Relaxed structures: Ru5Pt

In Ru5Pt, every Pt atom was replaced by Cu, Rh or Ir. Each began in the structure of Ru5Pt, and the atoms and the lattice relaxed within its symmetry.

Ru5Pt (P-62m), relaxed in LDA (GPAW):
{"group": "P-62m", "cell": {"a": 4.649, "c": 4.256}, "sites": [["Pt", "1a", 0, 0, 0], ["Ru", "2c", "1/3", "2/3", 0], ["Ru", "3g", 0, 0.3397, 0.5]]}

Ru5Pt (P-62m), relaxed in BEEF-vdW (VASP):
{"group": "P-62m", "cell": {"a": 4.753, "c": 4.352}, "sites": [["Pt", "1a", 0, 0, 0], ["Ru", "2c", "1/3", "2/3", 0], ["Ru", "3g", 0, 0.3401, 0.5]]}

Ru5Cu (P-62m), relaxed in PBEsol (our DFT code):
{"group": "P-62m", "cell": {"a": 4.608, "c": 4.257}, "sites": [["Cu", "1a", 0, 0, 0], ["Ru", "2c", "1/3", "2/3", 0], ["Ru", "3g", 0, 0.3235, 0.5]]}

Ru5Cu (P-62m), relaxed in r2SCAN+SOC (our DFT code):
{"group": "P-62m", "cell": {"a": 4.63, "c": 4.275}, "sites": [["Cu", "1a", 0, 0, 0], ["Ru", "2c", "1/3", "2/3", 0], ["Ru", "3g", 0, 0.3225, 0.5]]}

Ru5Cu (P-62m), relaxed in HSE06 (our DFT code):
{"group": "P-62m", "cell": {"a": 4.601, "c": 4.25}, "sites": [["Cu", "1a", 0, 0, 0], ["Ru", "2c", "1/3", "2/3", 0], ["Ru", "3g", 0, 0.3218, 0.5]]}

Ru5Rh (P-62m), relaxed in r2SCAN (our DFT code):
{"group": "P-62m", "cell": {"a": 4.682, "c": 4.271}, "sites": [["Rh", "1a", 0, 0, 0], ["Ru", "2c", "1/3", "2/3", 0], ["Ru", "3g", 0, 0.3357, 0.5]]}

Ru5Rh (P-62m), relaxed in PBEsol (our DFT code):
{"group": "P-62m", "cell": {"a": 4.66, "c": 4.255}, "sites": [["Rh", "1a", 0, 0, 0], ["Ru", "2c", "1/3", "2/3", 0], ["Ru", "3g", 0, 0.3353, 0.5]]}

Ru5Rh (P-62m), relaxed in r2SCAN+SOC (our DFT code):
{"group": "P-62m", "cell": {"a": 4.684, "c": 4.271}, "sites": [["Rh", "1a", 0, 0, 0], ["Ru", "2c", "1/3", "2/3", 0], ["Ru", "3g", 0, 0.3354, 0.5]]}

Ru5Rh (P-62m), relaxed in HSE06 (our DFT code):
{"group": "P-62m", "cell": {"a": 4.649, "c": 4.239}, "sites": [["Rh", "1a", 0, 0, 0], ["Ru", "2c", "1/3", "2/3", 0], ["Ru", "3g", 0, 0.3379, 0.5]]}

Ru5Ir (P-62m), relaxed in LDA (GPAW):
{"group": "P-62m", "cell": {"a": 4.639, "c": 4.23}, "sites": [["Ir", "1a", 0, 0, 0], ["Ru", "2c", "1/3", "2/3", 0], ["Ru", "3g", 0, 0.3352, 0.5]]}

Ru5Ir (P-62m), relaxed in BEEF-vdW (VASP):
{"group": "P-62m", "cell": {"a": 4.738, "c": 4.322}, "sites": [["Ir", "1a", 0, 0, 0], ["Ru", "2c", "1/3", "2/3", 0], ["Ru", "3g", 0, 0.3351, 0.5]]}

Ru5Ir (P-62m), relaxed in HSE06 (our DFT code):
{"group": "P-62m", "cell": {"a": 4.66, "c": 4.246}, "sites": [["Ir", "1a", 0, 0, 0], ["Ru", "2c", "1/3", "2/3", 0], ["Ru", "3g", 0, 0.3364, 0.5]]}

Ru5Cu (P-62m), held on the lattice of Ru5Pt, relaxed in r2SCAN (our DFT code):
{"group": "P-62m", "cell": {"a": 4.706, "c": 4.304}, "sites": [["Cu", "1a", 0, 0, 0], ["Ru", "2c", "1/3", "2/3", 0], ["Ru", "3g", 0, 0.3222, 0.5]]}

Ru5Cu (P-62m), held on the lattice of Ru5Pt, relaxed in PBEsol (our DFT code):
{"group": "P-62m", "cell": {"a": 4.684, "c": 4.288}, "sites": [["Cu", "1a", 0, 0, 0], ["Ru", "2c", "1/3", "2/3", 0], ["Ru", "3g", 0, 0.3233, 0.5]]}

Ru5Cu (P-62m), held on the lattice of Ru5Pt, relaxed in r2SCAN+SOC (our DFT code):
{"group": "P-62m", "cell": {"a": 4.707, "c": 4.304}, "sites": [["Cu", "1a", 0, 0, 0], ["Ru", "2c", "1/3", "2/3", 0], ["Ru", "3g", 0, 0.3221, 0.5]]}

Ru5Cu (P-62m), held on the lattice of Ru5Pt, relaxed in HSE06 (our DFT code):
{"group": "P-62m", "cell": {"a": 4.675, "c": 4.271}, "sites": [["Cu", "1a", 0, 0, 0], ["Ru", "2c", "1/3", "2/3", 0], ["Ru", "3g", 0, 0.3214, 0.5]]}
